Relaxed structures: Mo2Se3Te

In Mo2Se3Te, one Mo atom in 8 (next to 6 Se) was replaced by In, W or Bi. All runs used one cell of 24 atoms, in which the atoms and the lattice relaxed.

In substituting for Mo (next to 6 Se) in Mo2Se3Te (P3m1), 1 in 8, spin-polarized, relaxed in PBE+D3(BJ) (VASP):
{"group": "P3m1", "cell": {"a": 6.819, "c": 12.778}, "sites": [["In", "1a", 0, 0, 0.2548], ["Mo", "1c", "2/3", "1/3", 0.7388], ["Mo", "3d", 0.0057, 0.5028, 0.2542], ["Mo", "3d", 0.1667, 0.3334, 0.739], ["Se", "1a", 0, 0, 0.6131], ["Se", "1c", "2/3", "1/3", 0.129], ["Se", "1c", "2/3", "1/3", 0.3795], ["Se", "3d", 0, 0.5, 0.6131], ["Se", "3d", 0.1761, 0.3521, 0.1208], ["Se", "3d", 0.1769, 0.3538, 0.3874], ["Te", "1a", 0, 0, 0.8853], ["Te", "3d", 0.5002, 0.0005, 0.8853]]}

W substituting for Mo (next to 6 Se) in Mo2Se3Te (P3m1), 1 in 8, relaxed in PBE+D3(BJ) (VASP):
{"group": "P3m1", "cell": {"a": 6.664, "c": 12.974}, "sites": [["Mo", "1c", "2/3", "1/3", 0.7393], ["Mo", "3d", 0.1667, 0.3334, 0.7393], ["Mo", "3d", 0.5005, 0.001, 0.2539], ["Se", "1a", 0, 0, 0.6129], ["Se", "1c", "2/3", "1/3", 0.126], ["Se", "1c", "2/3", "1/3", 0.3821], ["Se", "3d", 0.1667, 0.3334, 0.1262], ["Se", "3d", 0.1668, 0.3335, 0.382], ["Se", "3d", 0.5, 0.0001, 0.6129], ["Te", "1a", 0, 0, 0.8857], ["Te", "3d", 0.5, 0, 0.8857], ["W", "1a", 0, 0, 0.2541]]}

Bi substituting for Mo (next to 6 Se) in Mo2Se3Te (P3m1), 1 in 8, spin-polarized, relaxed in PBE+D3(BJ) (VASP):
{"group": "P3m1", "cell": {"a": 6.892, "c": 12.708}, "sites": [["Bi", "1a", 0, 0, 0.2564], ["Mo", "1c", "2/3", "1/3", 0.739], ["Mo", "3d", 0.011, 0.5055, 0.2535], ["Mo", "3d", 0.1668, 0.3335, 0.7391], ["Se", "1a", 0, 0, 0.6134], ["Se", "1c", "2/3", "1/3", 0.13], ["Se", "1c", "2/3", "1/3", 0.3772], ["Se", "3d", 0.181, 0.3619, 0.1188], ["Se", "3d", 0.183, 0.3659, 0.3894], ["Se", "3d", 0.5002, 0.0003, 0.6137], ["Te", "1a", 0, 0, 0.8851], ["Te", "3d", 0.5003, 0.0006, 0.885]]}
